Computed properties of LiZnPSe4 (I-4)

This crystal was modelled from LiZnPS4 (I-4) by replacing S by Se.

We optimised the atoms and lattice with plane-wave PBEsol in GPAW, keeping the symmetry. We then ran the hybrid HSE06 (VASP) and mBJ (VASP) on the result. For comparison we relaxed it with the machine-learned potential PET-MAD-S 1.6.

Computing times, on virtual CPUs of a shared Intel Xeon server
Method | k-points | One run
PBEsol (GPAW) | 6×6×6 | 75 s on 2 CPUs
mBJ (VASP) | 6×6×6 | not given
HSE06 (VASP) | 3×3×3 | not given
PET-MAD-S 1.6 | n/a | under 1 s on 1 CPU
One run is the wall time to compute the 7-atom cell from scratch, at fixed geometry with those k-points, plus any analysis of its bands, orbitals and charges, which differs between methods.

The formation energy's elemental references include orthorhombic P.

Tetragonal, I-4 (No. 82), with a = 6.029 Å, c = 9.324 Å
Li 2b (0, 0, 1/2)
P 2c (0, 1/2, 1/4)
Se 8g (0.237, 0.278, 0.363)
Zn 2a (0, 0, 0)

Li has 4 Se at 2.54 Å; Zn has 4 Se at 2.44 Å; P has 4 Se at 2.22 Å.

Property | Method and value
Band gap (eV) | PBEsol gives 1.56, HSE06 gives 2.58, mBJ gives 2.25
Formation energy (eV/atom) | PBEsol gives −0.480, PET-MAD-S 1.6 gives −0.627
Volume per atom (Å³) | PBEsol gives 24.21, PET-MAD-S 1.6 gives 24.95
Bulk modulus (GPa) | PBEsol gives 26, PET-MAD-S 1.6 gives 28
Harmonic-mean electron mass (m_e) | PBEsol gives 0.989, mBJ gives 1.105
Harmonic-mean hole mass (m_e) | PBEsol gives 0.71, mBJ gives 0.89
Shear modulus (GPa) | PBEsol gives 11, PET-MAD-S 1.6 gives 16
Debye temperature from elasticity (K) | PBEsol gives 192, PET-MAD-S 1.6 gives 224
Highest TO phonon at Γ (cm⁻¹) | PBEsol gives 428, PET-MAD-S 1.6 gives 424

In PBEsol the gap is indirect; the valence edge is mainly Se p; the conduction edge is mainly Se p and P s.

At 0 K, PBEsol finds no imaginary vibration at the zone centre.